Computed properties of Ba6Sr2Mg (Cm)

Ba6Sr2Mg was modelled from Ba8Mg (I4/mmm) by replacing 25% of the Ba by Sr in an ordered pattern.

Method
VASP relaxed the cell in r2SCAN, with PBE PAW potentials (Mg, Sr_sv, Ba_sv_GW), a 520 eV cutoff, Gaussian smearing of 0.1 eV. A copy was also relaxed with PBEsol (GPAW) and the machine-learned potential PET-MAD-S 1.6.

Computing times, on virtual CPUs of a shared Intel Xeon server
Method | k-points | One run
r2SCAN (VASP) | 7×7×7 | not given
PBEsol (GPAW) | 7×7×7 | 10 min on 8 CPUs
PET-MAD-S 1.6 | n/a | under 1 s on 1 CPU
One run is the wall time to compute the 9-atom cell from scratch, at fixed geometry with those k-points, plus any analysis of its bands, orbitals and charges, which differs between methods.

The density of states is a broadened average over interpolated bands, and can be 20% or more from the value at the Fermi level itself.

Structure
data_Ba6Sr2Mg
_symmetry_space_group_name_H-M 'Cm'
_symmetry_Int_Tables_number 8
_cell_length_a 20.244
_cell_length_b 4.966
_cell_length_c 14.313
_cell_angle_alpha 90
_cell_angle_beta 134.64
_cell_angle_gamma 90
loop_
_atom_site_label
_atom_site_fract_x
_atom_site_fract_y
_atom_site_fract_z
Mg1 0.0048 0 0.9964
Ba1 0.3468 0 0.6959
Ba2 0.6459 0 0.297
Sr1 0.6544 0 0.9982
Ba3 0.3543 0 0.0059
Ba4 0.3313 0 0.3306
Ba5 0.6635 0 0.6684
Sr2 0.9999 0 0.3397
Ba6 0.9991 0 0.6678

Properties
Property | r2SCAN | PBEsol | PET-MAD-S 1.6
Formation energy (eV/atom) | 0.027 | 0.018 | 0.023
Volume per atom (Å³) | 56.88 | 52.12 | 56.02
Bulk modulus (GPa) | n/a | n/a | 9
Density of states within 0.4 eV of E_F (states/eV per atom) | 1.34 | 1.37 | n/a

It has no band gap in r2SCAN.

Stability
At 0 K, PET-MAD-S 1.6 finds no imaginary vibration in a supercell of 18 atoms. In r2SCAN it is unstable against its elements.